Computed properties of K4PtPd (R-3m)

The starting structure is that of K2Pt (Fm-3m), with half of the Pt replaced by Pd in one ordered arrangement.

Structure relaxed by PBEsol in our DFT code. Also run on that structure: the hybrid HSE06@PBE (GPAW). Relaxed separately: the machine-learned potential PET-MAD-S 1.6.

Computing times, on virtual CPUs of a shared Intel Xeon (Granite Rapids) server
Method | k-points | One run
PBEsol (our DFT code) | 6×6×6 | 52 s on 1 CPU
r2SCAN+rVV10+SOC (our DFT code) | 6×6×6 | 5.1 min on 2 CPUs
HSE06@PBE (GPAW) | 3×3×3 | not given
PET-MAD-S 1.6 | n/a | under 1 s on 1 CPU
One run is the wall time to compute the 6-atom cell from scratch, at fixed geometry with those k-points, plus any analysis of its bands, orbitals and charges, which differs between methods.

Spin-orbit coupling is left out of the properties listed below, though the crystal holds Pt. In PBEsol, the valence edge lies off the points of symmetry and was only roughly located, which at times puts the hole mass 10% or more off.

Property | Method and value
Band gap (eV) | PBEsol gives 0.85, HSE06@PBE gives 1.13
Formation energy (eV/atom) | PBEsol gives 0.174, PET-MAD-S 1.6 gives 0.031
Volume per atom (Å³) | PBEsol gives 36.10, PET-MAD-S 1.6 gives 36.64
Bulk modulus (GPa) | PBEsol gives 14, PET-MAD-S 1.6 gives 17
Harmonic-mean hole mass (m_e) | PBEsol gives 1.54
Shear modulus (GPa) | PBEsol gives 7, PET-MAD-S 1.6 gives 7
Debye temperature from elasticity (K) | PBEsol gives 141, PET-MAD-S 1.6 gives 146
Highest TO phonon at Γ (cm⁻¹) | PBEsol gives 120, PET-MAD-S 1.6 gives 123

In PBEsol the gap is indirect.

At 0 K, PBEsol finds no imaginary vibration at the zone centre. In PBEsol it is unstable against its elements.

data_K4PtPd
_symmetry_space_group_name_H-M 'R-3m'
_symmetry_Int_Tables_number 166
_cell_length_a 5.35
_cell_length_b 5.35
_cell_length_c 26.214
_cell_angle_alpha 90
_cell_angle_beta 90
_cell_angle_gamma 120
loop_
_atom_site_label
_atom_site_fract_x
_atom_site_fract_y
_atom_site_fract_z
K1 0 0 0.1231
K2 0 0 0.373
Pd1 0 0 0.5
Pt1 0 0 0